Relaxed structures: SnC

Films of SnC with (110) faces were cut to different thicknesses. Hydrogen caps every broken bond. The in-plane lattice was held at the bulk's, and all atoms relaxed.

The (110) surface of SnC (F-43m), 3.6 Å film, hydrogen-capped, relaxed in PBE (GPAW):
8
Lattice="5.0787 0 0 0 3.5912 0 0 0 17.6565" pbc="T T F"
H 4.757 0 6.473
H 1.932 1.796 7.112
Sn 3.794 0 7.923
C 2.576 1.796 8.008
C 0.037 0 9.648
Sn 1.255 1.796 9.733
H 4.471 0 10.544
H 2.218 1.796 11.183

The (110) surface of SnC (F-43m), 5.4 Å film, hydrogen-capped, relaxed in PBE (GPAW):
10
Lattice="5.0787 0 0 0 3.5912 0 0 0 19.4553" pbc="T T F"
H 4.791 0 6.515
H 1.94 1.796 7.081
Sn 3.79 0 7.943
C 2.563 1.796 7.99
C 5.057 0 9.728
Sn 1.243 1.796 9.728
Sn 3.79 0 11.512
C 2.563 1.796 11.465
H 1.94 1.796 12.375
H 4.791 0 12.94

The (110) surface of SnC (F-43m), 7.2 Å film, hydrogen-capped, relaxed in PBE (GPAW):
12
Lattice="5.0787 0 0 0 3.5912 0 0 0 21.2541" pbc="T T F"
H 4.786 0 6.502
H 1.938 1.796 7.094
Sn 3.797 0 7.94
C 2.572 1.796 7.996
C 5.062 0 9.722
Sn 1.253 1.796 9.738
Sn 3.792 0 11.516
C 2.523 1.796 11.532
C 0.033 0 13.258
Sn 1.258 1.796 13.314
H 4.477 0 14.16
H 2.246 1.796 14.752

The (110) surface of SnC (F-43m), 9.0 Å film, hydrogen-capped, relaxed in PBE (GPAW):
14
Lattice="5.0787 0 0 0 3.5912 0 0 0 23.0529" pbc="T T F"
H 4.793 0 6.511
H 1.942 1.796 7.089
Sn 3.797 0 7.944
C 2.573 1.796 7.994
C 5.065 0 9.728
Sn 1.254 1.796 9.736
Sn 3.795 0 11.526
C 2.522 1.796 11.526
C 5.065 0 13.325
Sn 1.254 1.796 13.317
Sn 3.797 0 15.109
C 2.573 1.796 15.059
H 1.942 1.796 15.964
H 4.793 0 16.542
